Relaxed structures: In3Te4

In In3Te4, one Te atom in 16 (3-fold site) was replaced by Br or I. All runs used one cell of 28 atoms, in which the atoms and the lattice relaxed.

Br substituting for Te (3-fold site) in In3Te4 (R-3m), 1 in 16, relaxed in r2SCAN+D3(BJ):
{"group": "R3m", "cell": {"a": 8.566, "c": 40.805}, "sites": [["Br", "3a", 0, 0, 0.376], ["In", "3a", 0, 0, 0.0739], ["In", "3a", 0, 0, 0.4996], ["In", "3a", 0, 0, 0.9261], ["In", "9b", 0.1676, 0.3351, 0.2586], ["In", "9b", 0.1682, 0.3364, 0.8334], ["In", "9b", 0.1737, 0.3473, 0.4099], ["Te", "3a", 0, 0, 0.2088], ["Te", "3a", 0, 0, 0.6279], ["Te", "3a", 0, 0, 0.7913], ["Te", "9b", 0, 0.5, 0.3711], ["Te", "9b", 0.0005, 0.5003, 0.209], ["Te", "9b", 0.1679, 0.3357, 0.9611], ["Te", "9b", 0.168, 0.336, 0.1224]]}

Br substituting for Te (3-fold site) in In3Te4 (R-3m), 1 in 16, relaxed in rVV10:
{"group": "R3m", "cell": {"a": 8.782, "c": 40.573}, "sites": [["Br", "3a", 0, 0, 0.8722], ["In", "3a", 0, 0, 0.4289], ["In", "3a", 0, 0, 0.5717], ["In", "3a", 0, 0, 0.9999], ["In", "9b", 0.1675, 0.335, 0.7611], ["In", "9b", 0.1679, 0.3358, 0.3334], ["In", "9b", 0.1732, 0.3464, 0.9072], ["Te", "3a", 0, 0, 0.1316], ["Te", "3a", 0, 0, 0.29], ["Te", "3a", 0, 0, 0.7098], ["Te", "9b", 0.1669, 0.3337, 0.0437], ["Te", "9b", 0.1673, 0.3347, 0.2006], ["Te", "9b", 0.1681, 0.3362, 0.6212], ["Te", "9b", 0.1681, 0.3363, 0.4648]]}

Br substituting for Te (3-fold site) in In3Te4 (R-3m), 1 in 16, relaxed in r2SCAN+rVV10:
{"group": "R3m", "cell": {"a": 8.565, "c": 40.779}, "sites": [["Br", "3a", 0, 0, 0.1242], ["In", "3a", 0, 0, 0.0003], ["In", "3a", 0, 0, 0.4261], ["In", "3a", 0, 0, 0.5737], ["In", "9b", 0.0018, 0.5009, 0.5746], ["In", "9b", 0.003, 0.5015, 0], ["In", "9b", 0.0139, 0.507, 0.4236], ["Te", "3a", 0, 0, 0.2912], ["Te", "3a", 0, 0, 0.7088], ["Te", "3a", 0, 0, 0.8719], ["Te", "9b", 0.0002, 0.5001, 0.1291], ["Te", "9b", 0.0025, 0.5013, 0.8721], ["Te", "9b", 0.0027, 0.5014, 0.711], ["Te", "9b", 0.1668, 0.3336, 0.6243]]}

Br substituting for Te (3-fold site) in In3Te4 (R-3m), 1 in 16, relaxed in HSE06+D3(BJ):
{"group": "R3m", "cell": {"a": 8.448, "c": 39.451}, "sites": [["Br", "3a", 0, 0, 0.8735], ["In", "3a", 0, 0, 0.428], ["In", "3a", 0, 0, 0.5729], ["In", "3a", 0, 0, 0], ["In", "9b", 0.1676, 0.3353, 0.76], ["In", "9b", 0.1683, 0.3366, 0.3333], ["In", "9b", 0.1736, 0.3473, 0.9081], ["Te", "3a", 0, 0, 0.1304], ["Te", "3a", 0, 0, 0.2905], ["Te", "3a", 0, 0, 0.7097], ["Te", "9b", 0.1669, 0.3338, 0.0433], ["Te", "9b", 0.1672, 0.3345, 0.2018], ["Te", "9b", 0.1682, 0.3365, 0.6216], ["Te", "9b", 0.1683, 0.3367, 0.4637]]}

I substituting for Te (3-fold site) in In3Te4 (R-3m), 1 in 16, relaxed in r2SCAN+D3(BJ):
{"group": "R3m", "cell": {"a": 8.585, "c": 41.096}, "sites": [["I", "3a", 0, 0, 0.6281], ["In", "3a", 0, 0, 0.0756], ["In", "3a", 0, 0, 0.5006], ["In", "3a", 0, 0, 0.9257], ["In", "9b", 0.0024, 0.5012, 0.0749], ["In", "9b", 0.0048, 0.5024, 0.4996], ["In", "9b", 0.0178, 0.5089, 0.9223], ["Te", "3a", 0, 0, 0.2076], ["Te", "3a", 0, 0, 0.3725], ["Te", "3a", 0, 0, 0.791], ["Te", "9b", 0.0019, 0.5009, 0.2104], ["Te", "9b", 0.167, 0.3341, 0.7068], ["Te", "9b", 0.1673, 0.3346, 0.961], ["Te", "9b", 0.1674, 0.3349, 0.1247]]}

I substituting for Te (3-fold site) in In3Te4 (R-3m), 1 in 16, relaxed in rVV10:
{"group": "R3m", "cell": {"a": 8.798, "c": 40.894}, "sites": [["I", "3a", 0, 0, 0.8686], ["In", "3a", 0, 0, 0.4264], ["In", "3a", 0, 0, 0.5716], ["In", "3a", 0, 0, 0.9993], ["In", "9b", 0.1678, 0.3357, 0.7611], ["In", "9b", 0.1693, 0.3385, 0.3339], ["In", "9b", 0.1758, 0.3516, 0.9086], ["Te", "3a", 0, 0, 0.1313], ["Te", "3a", 0, 0, 0.2913], ["Te", "3a", 0, 0, 0.7104], ["Te", "9b", 0.0007, 0.5003, 0.8684], ["Te", "9b", 0.0017, 0.5008, 0.7099], ["Te", "9b", 0.0024, 0.5012, 0.1301], ["Te", "9b", 0.1673, 0.3346, 0.6217]]}

I substituting for Te (3-fold site) in In3Te4 (R-3m), 1 in 16, relaxed in r2SCAN+rVV10:
{"group": "R3m", "cell": {"a": 8.585, "c": 41.061}, "sites": [["I", "3a", 0, 0, 0.8717], ["In", "3a", 0, 0, 0.4245], ["In", "3a", 0, 0, 0.5742], ["In", "3a", 0, 0, 0.9995], ["In", "9b", 0.1679, 0.3357, 0.7585], ["In", "9b", 0.1691, 0.3382, 0.3337], ["In", "9b", 0.1756, 0.3511, 0.9109], ["Te", "3a", 0, 0, 0.1277], ["Te", "3a", 0, 0, 0.2923], ["Te", "3a", 0, 0, 0.7091], ["Te", "9b", 0.0007, 0.5004, 0.1268], ["Te", "9b", 0.0011, 0.5006, 0.8721], ["Te", "9b", 0.0015, 0.5007, 0.7087], ["Te", "9b", 0.1676, 0.3352, 0.6229]]}

I substituting for Te (3-fold site) in In3Te4 (R-3m), 1 in 16, relaxed in HSE06+D3(BJ):
{"group": "R3m", "cell": {"a": 8.465, "c": 39.703}, "sites": [["I", "3a", 0, 0, 0.3697], ["In", "3a", 0, 0, 0.0728], ["In", "3a", 0, 0, 0.4994], ["In", "3a", 0, 0, 0.9257], ["In", "9b", 0.1679, 0.3358, 0.2601], ["In", "9b", 0.1694, 0.3388, 0.8337], ["In", "9b", 0.1758, 0.3515, 0.4093], ["Te", "3a", 0, 0, 0.2102], ["Te", "3a", 0, 0, 0.6303], ["Te", "3a", 0, 0, 0.7918], ["Te", "9b", 0.0006, 0.5003, 0.3694], ["Te", "9b", 0.0014, 0.5007, 0.6293], ["Te", "9b", 0.0016, 0.5008, 0.2096], ["Te", "9b", 0.1674, 0.3349, 0.122]]}
